Relaxed structures: PbSnO2

Biaxial strain was applied to a sheet of PbSnO2 in its plane. Positive strain is tensile. Only the atoms relaxed in the strained cells.

A sheet of PbSnO2, +1% biaxial strain in its plane, relaxed in PBE (VASP):
4
Lattice="3.9806 0 0 0 3.9806 0 0 0 15.3655" pbc="T T F"
Pb 0 0 6.543
O 1.99 0 7.774
O 0 1.99 7.774
Sn 1.99 1.99 8.902

A sheet of PbSnO2, +2% biaxial strain in its plane, relaxed in PBE (VASP):
4
Lattice="4.02 0 0 0 4.02 0 0 0 15.3655" pbc="T T F"
Pb 0 0 6.558
O 2.01 0 7.773
O 0 2.01 7.773
Sn 2.01 2.01 8.888

A sheet of PbSnO2, +4% biaxial strain in its plane, relaxed in PBE (VASP):
4
Lattice="4.0988 0 0 0 4.0988 0 0 0 15.3655" pbc="T T F"
Pb 0 0 6.59
O 2.049 0 7.773
O 0 2.049 7.773
Sn 2.049 2.049 8.857
